Monoclinic Lu3ScN2O3 from first principles

Lu3ScN2O3 was modelled from La4N2O3 (C2/m) by replacing La by Lu, then replacing 25% of the Lu by Sc in an ordered pattern.

We optimised the atoms and lattice with plane-wave r2SCAN, keeping the symmetry. We then ran the hybrid HSE06 on the result. For comparison we relaxed it with PBEsol.

Computing times, on virtual CPUs of a shared AMD EPYC server
Method | k-points | One run
r2SCAN | 8×8×8 | 3.2 min on 1 CPU
PBEsol | 8×8×8 | 2.2 min on 1 CPU
r2SCAN+D3(BJ)-ATM | 8×8×8 | 1.7 min on 1 CPU
HSE06 | 5×5×5 | 88 s on 2 CPUs
One run is the wall time to compute the 9-atom cell from scratch, at fixed geometry with those k-points, plus any analysis of its bands, orbitals and charges, which differs between methods.

Property | r2SCAN | HSE06 | PBEsol
Band gap (eV) | 2.36 | 3.22 | 1.90
Formation energy (eV/atom) | −2.850 | n/a | −2.647
Volume per atom (Å³) | 14.06 | n/a | 13.84
Mean static permittivity | 18.7 | n/a | 19.8
Bulk modulus (GPa) | n/a | n/a | 134
Harmonic-mean electron mass (m_e) | 0.811 | n/a | 0.849

In r2SCAN the gap is indirect; the conduction edge is mainly Lu d.

At 0 K, r2SCAN finds no imaginary vibration at the zone centre. Its r2SCAN energy of mixing from Lu4N2O3 and Sc4N2O3 in the C2/m structure is +4 meV/atom.

data_Lu3ScN2O3
_symmetry_space_group_name_H-M 'Cm'
_symmetry_Int_Tables_number 8
_cell_length_a 10.886
_cell_length_b 3.28
_cell_length_c 8.345
_cell_angle_alpha 90
_cell_angle_beta 121.88
_cell_angle_gamma 90
loop_
_atom_site_label
_atom_site_fract_x
_atom_site_fract_y
_atom_site_fract_z
N1 0.6261 0 0.3727
N2 0.3682 0 0.6381
O1 0.0052 0 0.0055
O2 0.8038 0 0.1736
O3 0.1947 0 0.819
Sc1 0.7615 0 0.6632
Lu1 0.2387 0 0.3335
Lu2 0.5826 0 0.8752
Lu3 0.4191 0 0.1192

Sc has 3 N at 2.07 to 2.08 and 2 O at 2.43 Å.